Crystal record: Sn2PbC (I-42d)

Sn2PbC was modelled from Sn2GeSi (I-42d) by replacing Ge by Pb, then replacing Si by C.

Method
r2SCAN: meta-GGA DFT (our DFT code), gave the structure
PBEsol: plane-wave DFT (our DFT code), relaxed for itself
MS2: meta-GGA DFT (VASP), at the r2SCAN geometry
HSE06: hybrid DFT (our DFT code), relaxed for itself

Computing times, on virtual CPUs of a shared AMD EPYC server
Method | k-points | One run
r2SCAN (our DFT code) | 8×8×8 | 2.1 min on 1 CPU
PBEsol (our DFT code) | 8×8×8 | 74 s on 1 CPU
MS2 (VASP) | 8×8×8 | not given
HSE06 (our DFT code) | 7×7×7 | 61 s on 8 CPUs
One run is the wall time to compute the 8-atom cell from scratch, at fixed geometry with those k-points, plus any analysis of its bands, orbitals and charges, which differs between methods.

The formation energy's elemental references include diamond-cubic C. HSE06 tends to make a metal's bands too wide and its moments too large, so a GGA is often nearer to measurement. The density of states is a broadened average over interpolated bands, and can be 20% or more from the value at the Fermi level itself.

Structure
The crystal is tetragonal (I-42d). Its primitive cell in fractional coordinates:
a, b, c = 6.988, 6.988, 6.988 Å; α, β, γ = 129.21°, 129.21°, 74.67°
C 0.25 0.75 0.5
C 0.5 0.5 0
Pb 0.75 0.25 0.5
Pb 0 0 0
Sn 0.5336 0.625 0.4086
Sn 0.375 0.7836 0.9086
Sn 0.2164 0.125 0.5914
Sn 0.875 0.4664 0.0914

Stability
At 0 K, r2SCAN finds no imaginary vibration at the zone centre. In r2SCAN it is unstable against its elements.

Properties
Property | Method and value
Formation energy (eV/atom) | r2SCAN gives 0.646, PBEsol gives 0.669, HSE06 gives 0.716
Volume per atom (Å³) | r2SCAN gives 24.95, PBEsol gives 24.55, HSE06 gives 24.57
Bulk modulus (GPa) | PBEsol gives 63
Density of states within 0.4 eV of E_F (states/eV per atom) | r2SCAN gives 0.16, PBEsol gives 0.24, MS2 gives 0.21
Shear modulus (GPa) | PBEsol gives 28
Debye temperature from elasticity (K) | PBEsol gives 218

It has no band gap in r2SCAN, and the states at the Fermi level are mainly Sn p and Pb p. The machine-learned potential SevenNet-l3i5 has no result, as it relaxes the crystal to another structure.